Computed properties of HfMoTe4 (Pmn21)

This crystal was modelled from TiMoTe4 (Pm; itself made from MoTe2 by substitution) by replacing Ti by Hf.

Method
Structure relaxed by PBE+D3(BJ) in the program VASP.

Computing times, on virtual CPUs of a shared server
Method | k-points | One run
PBE+D3(BJ) (VASP) | 5×9×2 | 5.3 min on 2 CPUs
r2SCAN+rVV10 (VASP) | 5×9×2 | 8.4 min on 4 CPUs
One run is the wall time to compute the 12-atom cell from scratch, at fixed geometry with those k-points, plus any analysis of its bands, orbitals and charges, which differs between methods.

The density of states is a broadened average over interpolated bands, and can be 20% or more from the value at the Fermi level itself.

Properties
Method | Formation energy (eV/atom) | Volume per atom (Å³) | Density of states within 0.4 eV of E_F (states/eV per atom)
PBE+D3(BJ) | −0.411 | 25.73 | 0.53

It has no band gap in PBE+D3(BJ), and the states at the Fermi level are mainly Te p and Mo d. Local-orbital rev-vdW-DF2 in the program CP2K disagrees on the volume per atom, giving 27.59 Å³.

Structure
The crystal is orthorhombic (Pmn21). Its primitive cell in extended XYZ format, in Å:
12
Lattice="6.7196 0 0.14 0 3.4882 0 -0.2742 0 13.1645" pbc="T T T"
Hf 1.416 0 0.094
Hf 1.804 1.744 6.687
Mo 5.361 1.744 13.212
Mo 4.31 0 6.605
Te 2.928 1.744 11.786
Te 4.033 0 1.494
Te 6.069 0 11.215
Te 0.507 1.744 2.132
Te 2.627 0 8.762
Te 3.686 1.744 4.581
Te 5.85 1.744 8.117
Te 0.08 0 5.142